Relaxed structures: Ni3Co

Biaxial strain was applied to Ni3Co in the (0001) plane. Positive strain is tensile. The atoms and the rest of the lattice relaxed, so that the only stress is the imposed one.

Ni3Co (P63/mmc), -2.4% biaxial strain in the (0001) plane, spin-polarized, relaxed in PBEsol (VASP):
{"group": "P6_3/mmc", "cell": {"a": 4.78, "c": 4.067}, "sites": [["Co", "2d", "1/3", "2/3", 0.75], ["Ni", "6h", 0.1672, 0.3344, 0.25]]}

Ni3Co (P63/mmc), -2.4% biaxial strain in the (0001) plane, spin-polarized, relaxed in r2SCAN (our DFT code):
{"group": "P6_3/mmc", "cell": {"a": 4.804, "c": 4.103}, "sites": [["Co", "2d", "1/3", "2/3", 0.75], ["Ni", "6h", 0.1668, 0.3337, 0.25]]}

Ni3Co (P63/mmc), -1.2% biaxial strain in the (0001) plane, spin-polarized, relaxed in PBEsol (VASP):
{"group": "P6_3/mmc", "cell": {"a": 4.839, "c": 4.035}, "sites": [["Co", "2d", "1/3", "2/3", 0.75], ["Ni", "6h", 0.1673, 0.3345, 0.25]]}

Ni3Co (P63/mmc), -1.2% biaxial strain in the (0001) plane, spin-polarized, relaxed in r2SCAN (our DFT code):
{"group": "P6_3/mmc", "cell": {"a": 4.863, "c": 4.071}, "sites": [["Co", "2d", "1/3", "2/3", 0.75], ["Ni", "6h", 0.1669, 0.3337, 0.25]]}

Ni3Co (P63/mmc), +1.2% biaxial strain in the (0001) plane, spin-polarized, relaxed in PBEsol (VASP):
{"group": "P6_3/mmc", "cell": {"a": 4.956, "c": 3.971}, "sites": [["Co", "2d", "1/3", "2/3", 0.75], ["Ni", "6h", 0.1674, 0.3348, 0.25]]}

Ni3Co (P63/mmc), +1.2% biaxial strain in the (0001) plane, spin-polarized, relaxed in r2SCAN (our DFT code):
{"group": "P6_3/mmc", "cell": {"a": 4.981, "c": 4.005}, "sites": [["Co", "2d", "1/3", "2/3", 0.75], ["Ni", "6h", 0.1669, 0.3337, 0.25]]}

Ni3Co (P63/mmc), +2.4% biaxial strain in the (0001) plane, spin-polarized, relaxed in PBEsol (VASP):
{"group": "P6_3/mmc", "cell": {"a": 5.015, "c": 3.936}, "sites": [["Co", "2d", "1/3", "2/3", 0.75], ["Ni", "6h", 0.1674, 0.3349, 0.25]]}

Ni3Co (P63/mmc), +2.4% biaxial strain in the (0001) plane, spin-polarized, relaxed in r2SCAN (our DFT code):
{"group": "P6_3/mmc", "cell": {"a": 5.04, "c": 3.972}, "sites": [["Co", "2d", "1/3", "2/3", 0.75], ["Ni", "6h", 0.1669, 0.3338, 0.25]]}

Ni3Co (P63/mmc), +2.4% biaxial strain in the (0001) plane, other dimensions held, spin-polarized, relaxed in PBEsol (VASP):
{"group": "P6_3/mmc", "cell": {"a": 5.015, "c": 4.003}, "sites": [["Co", "2d", "1/3", "2/3", 0.75], ["Ni", "6h", 0.1675, 0.335, 0.25]]}

Ni3Co (P63/mmc), +2.4% biaxial strain in the (0001) plane, other dimensions held, spin-polarized, relaxed in r2SCAN (our DFT code):
{"group": "P6_3/mmc", "cell": {"a": 5.04, "c": 4.039}, "sites": [["Co", "2d", "1/3", "2/3", 0.75], ["Ni", "6h", 0.1668, 0.3335, 0.25]]}
